SrCu4Ga4 (I4/m)

The starting structure is a calculated one from the Alexandria database (agm003592882).

We optimised the atoms and lattice with plane-wave r2SCAN in our DFT code, keeping the symmetry. For comparison we relaxed it with PBEsol (our DFT code) and the machine-learned potential PET-OMat-S.

Computing times, on virtual CPUs of a shared AMD EPYC server
Method | k-points | One run
r2SCAN (our DFT code) | 7×7×7 | 70 s on 1 CPU
r2SCAN (GPAW) | 7×7×7 | not given
PBEsol (our DFT code) | 7×7×7 | 53 s on 1 CPU
r2SCAN (our DFT code, second run) | 7×7×7 | 44 s on 1 CPU
HSE06 (our DFT code) | 7×7×7 | 55 s on 8 CPUs
HISS (our DFT code) | 7×7×7 | 57 s on 8 CPUs
PET-OMat-S | n/a | under 1 s on 1 CPU
One run is the wall time to compute the 9-atom cell from scratch, at fixed geometry with those k-points, plus any analysis of its bands, orbitals and charges, which differs between methods.

The density of states is a broadened average over interpolated bands, and can be 20% or more from the value at the Fermi level itself.

Formation energy (eV/atom): r2SCAN gives −0.194, PBEsol gives −0.181, PET-OMat-S gives −0.166
Volume per atom (Å³): r2SCAN gives 17.59, PBEsol gives 17.37, PET-OMat-S gives 18.20
Bulk modulus (GPa): PBEsol gives 84, PET-OMat-S gives 68
Density of states at E_F (states/eV per atom): r2SCAN gives 0.18, PBEsol gives 0.21
Shear modulus (GPa): PBEsol gives 34, PET-OMat-S gives 24
Highest phonon at Γ (cm⁻¹): PBEsol gives 277, PET-OMat-S gives 262

It has no band gap in r2SCAN. It has none in HSE06 or HISS either.

At 0 K, PBEsol finds no imaginary vibration at the zone centre.

data_SrCu4Ga4
_symmetry_space_group_name_H-M 'I4/m'
_symmetry_Int_Tables_number 87
_cell_length_a 8.385
_cell_length_b 8.385
_cell_length_c 4.503
_cell_angle_alpha 90
_cell_angle_beta 90
_cell_angle_gamma 90
loop_
_atom_site_label
_atom_site_fract_x
_atom_site_fract_y
_atom_site_fract_z
Cu1 0.3244 0.2018 0
Ga1 0.1146 0.3927 0
Sr1 0 0 0